Crystal record: Ir6Zn3AlGa2 (Immm)

Ir6Zn3AlGa2 was derived from Ir2ZnGa (Fm-3m) by replacing 33.3% of the Ga by Al in an ordered pattern.

r2SCAN: meta-GGA DFT (our DFT code), gave the structure
HSE06: hybrid DFT (our DFT code), relaxed for itself
PBEsol: plane-wave DFT (our DFT code), relaxed for itself

Computing times, on virtual CPUs of a shared AMD EPYC server
Method | k-points | One run
r2SCAN (our DFT code) | 8×8×8 | 2.1 min on 1 CPU
PBEsol (our DFT code) | 8×8×8 | 85 s on 1 CPU
MS-B86bl (VASP) | 8×8×8 | not given
r2SCAN+SOC (our DFT code) | 8×8×8 | 2.2 min on 4 CPUs
HSE06 (our DFT code) | 8×8×8 | 65 s on 16 CPUs
One run is the wall time to compute the 12-atom cell from scratch, at fixed geometry with those k-points, plus any analysis of its bands, orbitals and charges, which differs between methods.

HSE06 tends to make a metal's bands too wide and its moments too large, so a GGA is often nearer to measurement. The density of states is a broadened average over interpolated bands, and can be 20% or more from the value at the Fermi level itself.

{"space_group": "Immm (No. 71)", "abc_angstrom": [4.246, 6.014, 12.74], "angles": [90, 90, 90], "sites": [["Zn", "2a", 0, 0, 0], ["Zn", "4i", 0, 0, 0.3347], ["Al", "2d", 0, 0.5, 0], ["Ga", "4j", 0.5, 0, 0.167], ["Ir", "4h", 0.5, 0.2498, 0], ["Ir", "8l", 0, 0.25, 0.1664]]}

Property | Method and value
Formation energy (eV/atom) | r2SCAN gives −0.491, HSE06 gives −0.597, PBEsol gives −0.419
Volume per atom (Å³) | r2SCAN gives 13.55, HSE06 gives 13.54, PBEsol gives 13.45
Bulk modulus (GPa) | PBEsol gives 246
Density of states within 0.4 eV of E_F (states/eV per atom) | r2SCAN gives 0.26, HSE06 gives 0.19, PBEsol gives 0.31
Shear modulus (GPa) | PBEsol gives 113
Debye temperature from elasticity (K) | PBEsol gives 376

It has no band gap in r2SCAN, and the states at the Fermi level are mainly Ir d. It has none in HSE06 either. The machine-learned potential SevenNet-l3i5 disagrees on the shear modulus, giving 46 GPa.

At 0 K, r2SCAN finds no imaginary vibration at the zone centre.